Crystal record: Re3Ga (I4/mmm)

This crystal was built from Re3Ir (I4/mmm) by replacing Ir by Ga.

How was it computed?
The geometry is from r2SCAN (VASP, 450 eV cutoff) under symmetry constraints. Values from the machine-learned potential PET-OMat-S follow a separate relaxation.

Computing times, on virtual CPUs of a shared server
Method | k-points | One run
r2SCAN (VASP) | 14×14×14 | not given
r2SCAN (GPAW) | 14×14×14 | 4.6 min on 8 CPUs
SCAN (VASP) | 14×14×14 | not given
PET-OMat-S | n/a | under 1 s on 1 CPU
One run is the wall time to compute the 4-atom cell from scratch, at fixed geometry with those k-points, plus any analysis of its bands, orbitals and charges, which differs between methods.

A machine-learned potential finds that this structure, once disturbed, distorts and gains at least 137 meV per atom. The density of states is a broadened average over interpolated bands, and can be 20% or more from the value at the Fermi level itself.

Where are the atoms?
data_Re3Ga
_symmetry_space_group_name_H-M 'I4/mmm'
_symmetry_Int_Tables_number 139
_cell_length_a 3.789
_cell_length_b 3.789
_cell_length_c 8.112
_cell_angle_alpha 90
_cell_angle_beta 90
_cell_angle_gamma 90
loop_
_atom_site_label
_atom_site_fract_x
_atom_site_fract_y
_atom_site_fract_z
Re1 0 0.5 0.25
Re2 0 0 0.5
Ga1 0 0 0

What does the calculation predict?
Property | Method and value
Formation energy (eV/atom) | r2SCAN gives 0.251, PET-OMat-S gives 0.277
Volume per atom (Å³) | r2SCAN gives 14.56, PET-OMat-S gives 14.94
Density of states within 0.4 eV of E_F (states/eV per atom) | r2SCAN gives 0.94

It has no band gap in r2SCAN, and the states at the Fermi level are mainly Re d.

What is known of its stability?
At 0 K, PET-OMat-S finds it unstable, with imaginary vibration at the zone centre (down to 70i cm⁻¹). In r2SCAN it is unstable against its elements.